Relaxed structures: ZrNbV2N4

In ZrNbV2N4, every Zr atom was replaced by Ti or Hf. Each began in the structure of ZrNbV2N4, and the atoms and the lattice relaxed within its symmetry.

ZrNbV2N4 (P4/mmm), spin-polarized, unstable to distortion according to a learned potential, relaxed in PBEsol (VASP):
{"group": "P4/mmm", "cell": {"a": 3.047, "c": 8.612}, "sites": [["N", "1c", 0.5, 0.5, 0], ["N", "1d", 0.5, 0.5, 0.5], ["N", "2g", 0, 0, 0.2538], ["Nb", "1b", 0, 0, 0.5], ["V", "2h", 0.5, 0.5, 0.257], ["Zr", "1a", 0, 0, 0]]}

TiNbV2N4 (P4/mmm), unstable to distortion according to a learned potential, relaxed in PBEsol (VASP):
{"group": "P4/mmm", "cell": {"a": 2.973, "c": 8.38}, "sites": [["N", "1c", 0.5, 0.5, 0], ["N", "1d", 0.5, 0.5, 0.5], ["N", "2g", 0, 0, 0.2451], ["Nb", "1b", 0, 0, 0.5], ["Ti", "1a", 0, 0, 0], ["V", "2h", 0.5, 0.5, 0.2445]]}

HfNbV2N4 (P4/mmm), spin-polarized, unstable to distortion according to a learned potential, relaxed in r2SCAN (VASP):
{"group": "P4/mmm", "cell": {"a": 3.083, "c": 8.715}, "sites": [["Hf", "1a", 0, 0, 0], ["N", "1c", 0.5, 0.5, 0], ["N", "1d", 0.5, 0.5, 0.5], ["N", "2g", 0, 0, 0.2507], ["Nb", "1b", 0, 0, 0.5], ["V", "2h", 0.5, 0.5, 0.256]]}

HfNbV2N4 (P4/mmm), spin-polarized, unstable to distortion according to a learned potential, relaxed in PBEsol (VASP):
{"group": "P4/mmm", "cell": {"a": 3.034, "c": 8.589}, "sites": [["Hf", "1a", 0, 0, 0], ["N", "1c", 0.5, 0.5, 0], ["N", "1d", 0.5, 0.5, 0.5], ["N", "2g", 0, 0, 0.2514], ["Nb", "1b", 0, 0, 0.5], ["V", "2h", 0.5, 0.5, 0.2587]]}

TiNbV2N4 (P4/mmm), held on the lattice of ZrNbV2N4, spin-polarized, relaxed in r2SCAN (VASP):
{"group": "P4/mmm", "cell": {"a": 3.101, "c": 8.746}, "sites": [["N", "1c", 0.5, 0.5, 0], ["N", "1d", 0.5, 0.5, 0.5], ["N", "2g", 0, 0, 0.2457], ["Nb", "1b", 0, 0, 0.5], ["Ti", "1a", 0, 0, 0], ["V", "2h", 0.5, 0.5, 0.2469]]}

TiNbV2N4 (P4/mmm), held on the lattice of ZrNbV2N4, spin-polarized, relaxed in PBEsol (VASP):
{"group": "P4/mmm", "cell": {"a": 3.047, "c": 8.612}, "sites": [["N", "1c", 0.5, 0.5, 0], ["N", "1d", 0.5, 0.5, 0.5], ["N", "2g", 0, 0, 0.2457], ["Nb", "1b", 0, 0, 0.5], ["Ti", "1a", 0, 0, 0], ["V", "2h", 0.5, 0.5, 0.2433]]}
